Relaxed structures: LaSe

In LaSe, a fraction x of the La atoms was replaced by Y. Every composition used one cell of 8 atoms with 4 of these sites, and the atoms and the lattice relaxed.

La3YSe4 (Pm-3m), relaxed in PBEsol (VASP):
{"group": "Pm-3m", "cell": {"a": 5.948}, "sites": [["La", "3c", 0, 0.5, 0.5], ["Se", "1b", 0.5, 0.5, 0.5], ["Se", "3d", 0, 0, 0.5], ["Y", "1a", 0, 0, 0]]}

LaYSe2 (P4/mmm), relaxed in PBEsol (VASP):
{"group": "P4/mmm", "cell": {"a": 4.152, "c": 5.868}, "sites": [["La", "1d", 0.5, 0.5, 0.5], ["Se", "1b", 0, 0, 0.5], ["Se", "1c", 0.5, 0.5, 0], ["Y", "1a", 0, 0, 0]]}

LaY3Se4 (Pm-3m), relaxed in PBEsol (VASP):
{"group": "Pm-3m", "cell": {"a": 5.786}, "sites": [["La", "1b", 0.5, 0.5, 0.5], ["Se", "1a", 0, 0, 0], ["Se", "3c", 0, 0.5, 0.5], ["Y", "3d", 0, 0, 0.5]]}

YSe (Fm-3m), relaxed in LDA (GPAW):
{"group": "Fm-3m", "cell": {"a": 5.637}, "sites": [["Se", "4b", 0, 0, 0.5], ["Y", "4a", 0, 0, 0]]}
